Relaxed structures: SiO2

Shear strain was applied to SiO2 between [001] and [110]. The strain is the decrease of the right angle between them, in hundredths of a radian. Only the atoms relaxed in the strained cells.

SiO2 (P42/mnm), +2.25% shear strain between [001] and [110], relaxed in LDA (GPAW):
{"group": "C2/m", "cell": {"a": 5.9, "b": 5.899, "c": 2.677, "beta": 91.29}, "sites": [["O", "4h", 0, 0.1945, 0.5], ["O", "4i", 0.1945, 0.5, 0.002], ["Si", "2a", 0, 0, 0], ["Si", "2d", 0, 0.5, 0.5]]}

SiO2 (P42/mnm), +4.5% shear strain between [001] and [110], relaxed in LDA (GPAW):
{"group": "C2/m", "cell": {"a": 5.901, "b": 5.899, "c": 2.678, "beta": 92.58}, "sites": [["O", "4h", 0, 0.1946, 0.5], ["O", "4i", 0.1947, 0.5, 0.004], ["Si", "2a", 0, 0, 0], ["Si", "2d", 0, 0.5, 0.5]]}

SiO2 (P42/mnm), +6.75% shear strain between [001] and [110], relaxed in LDA (GPAW):
{"group": "C2/m", "cell": {"a": 5.903, "b": 5.899, "c": 2.679, "beta": 93.87}, "sites": [["O", "4h", 0, 0.1947, 0.5], ["O", "4i", 0.1949, 0.5, 0.0061], ["Si", "2a", 0, 0, 0], ["Si", "2d", 0, 0.5, 0.5]]}
